Relaxed structures: VTiCN

A uniaxial stress strained VTiCN along [001]. Positive strain is tensile. Indices refer to the conventional cell of the ordered crystal (P4/mmm). The atoms and the rest of the lattice relaxed, so that the only stress is the imposed one.

VTiCN (P4/mmm), -2% uniaxial strain along [001], relaxed in PBEsol (VASP):
{"group": "P4/mmm", "cell": {"a": 2.977, "c": 4.059}, "sites": [["C", "1b", 0, 0, 0.5], ["N", "1c", 0.5, 0.5, 0], ["Ti", "1d", 0.5, 0.5, 0.5], ["V", "1a", 0, 0, 0]]}

VTiCN (P4/mmm), -2% uniaxial strain along [001], relaxed in LDA (CP2K):
{"group": "P4/mmm", "cell": {"a": 2.952, "c": 4.027}, "sites": [["C", "1b", 0, 0, 0.5], ["N", "1c", 0.5, 0.5, 0], ["Ti", "1d", 0.5, 0.5, 0.5], ["V", "1a", 0, 0, 0]]}

VTiCN (P4/mmm), -1% uniaxial strain along [001], relaxed in PBEsol (VASP):
{"group": "P4/mmm", "cell": {"a": 2.97, "c": 4.101}, "sites": [["C", "1b", 0, 0, 0.5], ["N", "1c", 0.5, 0.5, 0], ["Ti", "1d", 0.5, 0.5, 0.5], ["V", "1a", 0, 0, 0]]}

VTiCN (P4/mmm), -1% uniaxial strain along [001], relaxed in LDA (CP2K):
{"group": "P4/mmm", "cell": {"a": 2.946, "c": 4.068}, "sites": [["C", "1b", 0, 0, 0.5], ["N", "1c", 0.5, 0.5, 0], ["Ti", "1d", 0.5, 0.5, 0.5], ["V", "1a", 0, 0, 0]]}

VTiCN (P4/mmm), +1% uniaxial strain along [001], relaxed in LDA (CP2K):
{"group": "P4/mmm", "cell": {"a": 2.935, "c": 4.15}, "sites": [["C", "1b", 0, 0, 0.5], ["N", "1c", 0.5, 0.5, 0], ["Ti", "1d", 0.5, 0.5, 0.5], ["V", "1a", 0, 0, 0]]}

VTiCN (P4/mmm), +2% uniaxial strain along [001], relaxed in LDA (CP2K):
{"group": "P4/mmm", "cell": {"a": 2.93, "c": 4.191}, "sites": [["C", "1b", 0, 0, 0.5], ["N", "1c", 0.5, 0.5, 0], ["Ti", "1d", 0.5, 0.5, 0.5], ["V", "1a", 0, 0, 0]]}

VTiCN (P4/mmm), +2% uniaxial strain along [001], other dimensions held, relaxed in PBEsol (VASP):
{"group": "P4/mmm", "cell": {"a": 2.965, "c": 4.225}, "sites": [["C", "1b", 0, 0, 0.5], ["N", "1c", 0.5, 0.5, 0], ["Ti", "1d", 0.5, 0.5, 0.5], ["V", "1a", 0, 0, 0]]}

VTiCN (P4/mmm), +2% uniaxial strain along [001], other dimensions held, relaxed in LDA (CP2K):
{"group": "P4/mmm", "cell": {"a": 2.941, "c": 4.191}, "sites": [["C", "1b", 0, 0, 0.5], ["N", "1c", 0.5, 0.5, 0], ["Ti", "1d", 0.5, 0.5, 0.5], ["V", "1a", 0, 0, 0]]}
